Relaxed structures: BiNbO4

In BiNbO4, every Bi atom was replaced by P, As or La. Each began in the structure of BiNbO4, and the atoms and the lattice relaxed within its symmetry.

BiNbO4 (Cmc21), relaxed in B3LYP:
{"group": "Cmc2_1", "cell": {"a": 3.911, "b": 15.491, "c": 5.767}, "sites": [["Bi", "4a", 0, 0.1966, 0.006], ["Nb", "4a", 0, 0.4182, 0.9591], ["O", "4a", 0, 0.0923, 0.4134], ["O", "4a", 0, 0.3038, 0.7234], ["O", "4a", 0, 0.3236, 0.1861], ["O", "4a", 0, 0.4898, 0.6593]]}

PNbO4 (Cmcm), unstable to distortion according to a learned potential, relaxed in HSE06:
{"group": "Cmcm", "cell": {"a": 3.819, "b": 16.545, "c": 6.256}, "sites": [["Nb", "4c", 0, 0.4356, 0.75], ["O", "4b", 0, 0.5, 0], ["O", "4c", 0, 0.0761, 0.25], ["O", "8f", 0, 0.3237, 0.5612], ["P", "4c", 0, 0.2644, 0.75]]}

PNbO4 (Cmcm), unstable to distortion according to a learned potential, relaxed in PBEsol:
{"group": "Cmcm", "cell": {"a": 3.826, "b": 16.285, "c": 6.18}, "sites": [["Nb", "4c", 0, 0.4324, 0.75], ["O", "4b", 0, 0.5, 0], ["O", "4c", 0, 0.0805, 0.25], ["O", "8f", 0, 0.3195, 0.5571], ["P", "4c", 0, 0.2579, 0.75]]}

PNbO4 (Cmcm), unstable to distortion according to a learned potential, relaxed in r2SCAN:
{"group": "Cmcm", "cell": {"a": 3.834, "b": 16.294, "c": 6.273}, "sites": [["Nb", "4c", 0, 0.4341, 0.25], ["O", "4b", 0, 0.5, 0], ["O", "4c", 0, 0.0783, 0.75], ["O", "8f", 0, 0.3203, 0.0611], ["P", "4c", 0, 0.2595, 0.25]]}

PNbO4 (Cmcm), unstable to distortion according to a learned potential, relaxed in B3LYP:
{"group": "Cmcm", "cell": {"a": 3.852, "b": 16.857, "c": 6.314}, "sites": [["Nb", "4c", 0, 0.4367, 0.25], ["O", "4b", 0, 0.5, 0], ["O", "4c", 0, 0.0739, 0.75], ["O", "8f", 0, 0.3252, 0.0626], ["P", "4c", 0, 0.2669, 0.25]]}

AsNbO4 (Cmc21), unstable to distortion according to a learned potential, relaxed in PBEsol:
{"group": "Cmc2_1", "cell": {"a": 3.887, "b": 14.435, "c": 5.571}, "sites": [["As", "4a", 0, 0.1749, 0.0624], ["Nb", "4a", 0, 0.4057, 0.9648], ["O", "4a", 0, 0.1095, 0.3761], ["O", "4a", 0, 0.2931, 0.1545], ["O", "4a", 0, 0.3282, 0.6605], ["O", "4a", 0, 0.4833, 0.2291]]}

AsNbO4 (Cmc21), unstable to distortion according to a learned potential, relaxed in r2SCAN:
{"group": "Cmc2_1", "cell": {"a": 3.905, "b": 14.371, "c": 5.597}, "sites": [["As", "4a", 0, 0.1728, 0.0652], ["Nb", "4a", 0, 0.4052, 0.9658], ["O", "4a", 0, 0.1103, 0.3768], ["O", "4a", 0, 0.2912, 0.1502], ["O", "4a", 0, 0.3294, 0.6596], ["O", "4a", 0, 0.4825, 0.2298]]}

AsNbO4 (Cmc21), unstable to distortion according to a learned potential, relaxed in B3LYP:
{"group": "Cmc2_1", "cell": {"a": 3.926, "b": 14.529, "c": 5.704}, "sites": [["As", "4a", 0, 0.1762, 0.0725], ["Nb", "4a", 0, 0.406, 0.9632], ["O", "4a", 0, 0.1098, 0.3776], ["O", "4a", 0, 0.2946, 0.1502], ["O", "4a", 0, 0.3274, 0.6673], ["O", "4a", 0, 0.4845, 0.2166]]}

LaNbO4 (Cmc21), relaxed in B3LYP:
{"group": "Cmc2_1", "cell": {"a": 3.951, "b": 14.964, "c": 5.726}, "sites": [["La", "4a", 0, 0.1741, 0.0075], ["Nb", "4a", 0, 0.4162, 0.9574], ["O", "4a", 0, 0.0874, 0.411], ["O", "4a", 0, 0.3014, 0.7469], ["O", "4a", 0, 0.3397, 0.2176], ["O", "4a", 0, 0.4714, 0.607]]}
